Relaxed structures: Ti2V

In Ti2V, every Ti atom was replaced by Sc, Zr or Hf. Each began in the structure of Ti2V, and the atoms and the lattice relaxed within its symmetry.

Zr2V (P-6m2), held on the lattice of Ti2V, relaxed in PBEsol (VASP):
{"group": "P-6m2", "cell": {"a": 4.444, "c": 2.683}, "sites": [["V", "1f", "2/3", "1/3", 0.5], ["Zr", "1a", 0, 0, 0], ["Zr", "1d", "1/3", "2/3", 0.5]]}
